Relaxed structures: Hg3Zn2Te5

In Hg3Zn2Te5, every Hg atom was replaced by Mg, Cd or Pb. Each began in the structure of Hg3Zn2Te5, and the atoms and the lattice relaxed within its symmetry.

Hg3Zn2Te5 (I-4m2), relaxed in r2SCAN+rVV10 (our DFT code):
{"group": "I-4m2", "cell": {"a": 4.481, "c": 31.827}, "sites": [["Hg", "2b", 0, 0, 0.5], ["Hg", "4e", 0, 0, 0.3032], ["Te", "2d", 0, 0.5, 0.75], ["Te", "4f", 0, 0.5, 0.1432], ["Te", "4f", 0, 0.5, 0.5535], ["Zn", "4e", 0, 0, 0.0983]]}

Hg3Zn2Te5 (I-4m2), relaxed in BLYP (SIESTA):
{"group": "I-4m2", "cell": {"a": 4.715, "c": 33.417}, "sites": [["Hg", "2a", 0, 0, 0], ["Hg", "4e", 0, 0, 0.197], ["Te", "2c", 0, 0.5, 0.25], ["Te", "4f", 0, 0.5, 0.0531], ["Te", "4f", 0, 0.5, 0.6439], ["Zn", "4e", 0, 0, 0.4015]]}

Pb3Zn2Te5 (I-4m2), unstable to distortion according to a learned potential, relaxed in BLYP (SIESTA):
{"group": "I-4m2", "cell": {"a": 4.869, "c": 36.977}, "sites": [["Pb", "2a", 0, 0, 0], ["Pb", "4e", 0, 0, 0.1932], ["Te", "2c", 0, 0.5, 0.25], ["Te", "4f", 0, 0.5, 0.0573], ["Te", "4f", 0, 0.5, 0.636], ["Zn", "4e", 0, 0, 0.4035]]}

Pb3Zn2Te5 (I-4m2), held on the lattice of Hg3Zn2Te5, relaxed in r2SCAN (our DFT code):
{"group": "I-4m2", "cell": {"a": 4.509, "c": 32.041}, "sites": [["Pb", "2b", 0, 0, 0.5], ["Pb", "4e", 0, 0, 0.3083], ["Te", "2d", 0, 0.5, 0.75], ["Te", "4f", 0, 0.5, 0.1324], ["Te", "4f", 0, 0.5, 0.5591], ["Zn", "4e", 0, 0, 0.0957]]}

Pb3Zn2Te5 (I-4m2), held on the lattice of Hg3Zn2Te5, relaxed in PBEsol (our DFT code):
{"group": "I-4m2", "cell": {"a": 4.477, "c": 31.681}, "sites": [["Pb", "2a", 0, 0, 0], ["Pb", "4e", 0, 0, 0.1915], ["Te", "2c", 0, 0.5, 0.25], ["Te", "4f", 0, 0.5, 0.0592], ["Te", "4f", 0, 0.5, 0.6322], ["Zn", "4e", 0, 0, 0.4043]]}

Pb3Zn2Te5 (I-4m2), held on the lattice of Hg3Zn2Te5, relaxed in r2SCAN+rVV10 (our DFT code):
{"group": "I-4m2", "cell": {"a": 4.481, "c": 31.827}, "sites": [["Pb", "2a", 0, 0, 0], ["Pb", "4e", 0, 0, 0.1916], ["Te", "2c", 0, 0.5, 0.25], ["Te", "4f", 0, 0.5, 0.0591], ["Te", "4f", 0, 0.5, 0.6322], ["Zn", "4e", 0, 0, 0.4044]]}
